Crystal record: Ti3Pd2 (I4/mmm)

This crystal was built from V3Pd2 (I4/mmm) by replacing V by Ti.

We optimised the atoms and lattice with plane-wave r2SCAN in our DFT code, keeping the symmetry. For comparison we relaxed it with PBEsol (our DFT code).

Computing times, on virtual CPUs of a shared AMD EPYC server
Method | k-points | One run
r2SCAN (our DFT code) | 12×12×12 | 46 s on 1 CPU
PBEsol (our DFT code) | 12×12×12 | 35 s on 1 CPU
revTPSS (VASP) | 12×12×12 | not given
HSE06 (our DFT code) | 10×10×10 | 34 s on 8 CPUs
HSE12s (our DFT code) | 10×10×10 | 40 s on 8 CPUs
One run is the wall time to compute the 5-atom cell from scratch, at fixed geometry with those k-points, plus any analysis of its bands, orbitals and charges, which differs between methods.

A machine-learned potential finds that this structure, once disturbed, distorts and gains at least 16 meV per atom. The plasma energy is the unscreened one, from the bands' slopes on the Fermi surface, which was sampled on a fine grid of its own, and not on the k-mesh. It is not the plasmon's energy, which is shifted by transitions between bands. Among metals that have been measured, Drude fits to optical data mostly come within 10% of such values for simple and noble metals. They are up to about 40% lower for transition metals and their compounds, and lower still for strongly correlated ones. The mean over directions is a root mean square. The product ρλ of resistivity and mean free path follows from the Fermi surface alone, which was sampled on a fine grid of its own, and not on the k-mesh. It assumes one mean free path λ for all electrons, and gives neither ρ nor λ by itself. The smaller it is, the less resistivity a thin film's or wire's surfaces add. As a guide to real films it is rough: among metals that have been measured, fits to resistivity against thickness match it for some, and are larger for most, at times tenfold. The mean over directions is a harmonic one, and can be far from the value in any one direction: here the values in the basal plane and along c differ by a factor of up to 2.0.

The crystal is tetragonal (I4/mmm). Its primitive cell in extended XYZ format, in Å:
5
Lattice="0 -3.192 0 -3.192 0 0 1.596 -1.596 -7.8767" pbc="T T T"
Ti 0 0 0
Ti -1.596 -1.596 -1.751
Ti 0 -3.192 -6.126
Pd -1.596 -1.596 -4.817
Pd 0 -3.192 -3.06

Property | r2SCAN | PBEsol
Formation energy (eV/atom) | −0.421 | −0.414
Volume per atom (Å³) | 16.05 | 15.61
Drude plasma energy (mean over directions), in eV | 3.70 | 3.71
Resistivity times mean free path, ρλ (mean over directions), in 10⁻¹⁶ Ω m² | 11.49 | 10.20

It has no band gap in r2SCAN, and the states at the Fermi level are mainly Ti d. It has none in HSE06 or HSE12s either.

At 0 K, PBEsol finds no imaginary vibration at the zone centre, though the machine-learned potential PET-MAD-S 1.6 finds it unstable, with imaginary vibration in a supercell of 80 atoms (down to 81i cm⁻¹).